Relaxed structures: Pt8GeSi3

Biaxial strain was applied to Pt8GeSi3 in the (001) plane. Positive strain is tensile. Indices refer to the conventional cell of the ordered crystal (P2/m). On the cubic axes of the simpler crystal in which Si and Ge aren't told apart, (001) is of the type {110}. The atoms and the rest of the lattice relaxed, so that the only stress is the imposed one.

Pt8GeSi3 (P2/m), -0.5% biaxial strain in the (001) plane, relaxed in PBEsol:
{"group": "P2/m", "cell": {"a": 4.081, "b": 5.544, "c": 8.244, "beta": 94.55}, "sites": [["Ge", "1a", 0, 0, 0], ["Pt", "2j", 0.5, 0.2556, 0], ["Pt", "2l", 0.5, 0.2505, 0.5], ["Pt", "4o", 0.0131, 0.252, 0.7426], ["Si", "1c", 0, 0, 0.5], ["Si", "2n", 0.4845, 0.5, 0.2494]]}

Pt8GeSi3 (P2/m), +0.5% biaxial strain in the (001) plane, relaxed in PBEsol:
{"group": "P2/m", "cell": {"a": 4.122, "b": 5.6, "c": 8.162, "beta": 94.49}, "sites": [["Ge", "1a", 0, 0, 0], ["Pt", "2j", 0.5, 0.255, 0], ["Pt", "2l", 0.5, 0.2496, 0.5], ["Pt", "4o", 0.0124, 0.2531, 0.7427], ["Si", "1c", 0, 0, 0.5], ["Si", "2n", 0.4851, 0.5, 0.2497]]}

Pt8GeSi3 (P2/m), +1% biaxial strain in the (001) plane, relaxed in PBEsol:
{"group": "P2/m", "cell": {"a": 4.143, "b": 5.628, "c": 8.12, "beta": 94.45}, "sites": [["Ge", "1a", 0, 0, 0], ["Pt", "2j", 0.5, 0.2547, 0], ["Pt", "2l", 0.5, 0.2492, 0.5], ["Pt", "4o", 0.012, 0.2537, 0.7428], ["Si", "1c", 0, 0, 0.5], ["Si", "2n", 0.4854, 0.5, 0.2499]]}

Pt8GeSi3 (P2/m), +1% biaxial strain in the (001) plane, other dimensions held, relaxed in PBEsol:
{"group": "P2/m", "cell": {"a": 4.143, "b": 5.628, "c": 8.203, "beta": 94.56}, "sites": [["Ge", "1a", 0, 0, 0], ["Pt", "2j", 0.5, 0.2552, 0], ["Pt", "2l", 0.5, 0.2497, 0.5], ["Pt", "4o", 0.0128, 0.2532, 0.7425], ["Si", "1c", 0, 0, 0.5], ["Si", "2n", 0.4846, 0.5, 0.2497]]}
